Relaxed structures: Pb2Cd2SnSe5

The Sn and Cd atoms of Pb2Cd2SnSe5 were arranged in different patterns on the sites that they share. All patterns used one cell of 20 atoms with 6 of these sites, and the atoms and the lattice relaxed.

Pb2Cd2SnSe5 (P-1), relaxed in PBEsol (VASP):
{"group": "P-1", "cell": {"a": 4.174, "b": 7.203, "c": 9.299, "alpha": 97.35, "beta": 102.95, "gamma": 106.8}, "sites": [["Cd", "2i", 0.3068, 0.2054, 0.908], ["Pb", "2i", 0.0936, 0.3895, 0.2969], ["Se", "1c", 0, 0.5, 0], ["Se", "2i", 0.2044, 0.2955, 0.6142], ["Se", "2i", 0.378, 0.0724, 0.1837], ["Sn", "1f", 0.5, 0, 0.5]]}

Pb2Cd2SnSe5 (P-1), P-1 order with 50% unlike pairs, relaxed in PBEsol (VASP):
{"group": "P-1", "cell": {"a": 7.22, "b": 8.303, "c": 9.334, "alpha": 77.26, "beta": 74.71, "gamma": 73.33}, "sites": [["Cd", "2i", 0.001, 0.7465, 0.0012], ["Cd", "2i", 0.2015, 0.5502, 0.5962], ["Pb", "2i", 0.399, 0.352, 0.1967], ["Pb", "2i", 0.3992, 0.8487, 0.2001], ["Se", "2i", 0.0831, 0.1596, 0.2968], ["Se", "2i", 0.0865, 0.6456, 0.3075], ["Se", "2i", 0.2709, 0.4581, 0.8933], ["Se", "2i", 0.2728, 0.9584, 0.9022], ["Se", "2i", 0.4987, 0.734, 0.5031], ["Sn", "2i", 0.1996, 0.0512, 0.5986]]}

Pb2Cd2SnSe5 (P1), relaxed in PBEsol (VASP):
20
Lattice="-0.2217 2.0818 6.8836 -0.0081 -8.3292 0.0004 8.9635 -2.0735 -1.6873" pbc="T T T"
Se 6.452 -6.24 0.184
Se 6.456 -2.075 0.184
Pb 0.201 -4.164 0.492
Pb 0.205 0 0.492
Sn 3.717 -6.243 1.168
Sn 3.721 -2.079 1.168
Cd 7.327 -8.321 1.896
Cd 7.331 -4.157 1.896
Se 1.016 -6.246 2.533
Se 1.02 -2.081 2.533
Se 4.537 -4.16 3.017
Se 4.541 0.004 3.017
Se 8.157 -6.239 3.599
Se 8.161 -2.074 3.598
Cd 1.878 -4.164 4.257
Cd 1.882 0.001 4.256
Pb 5.431 -6.241 4.959
Pb 5.435 -2.077 4.958
Se 2.638 -6.246 6.022
Se 2.642 -2.081 6.022
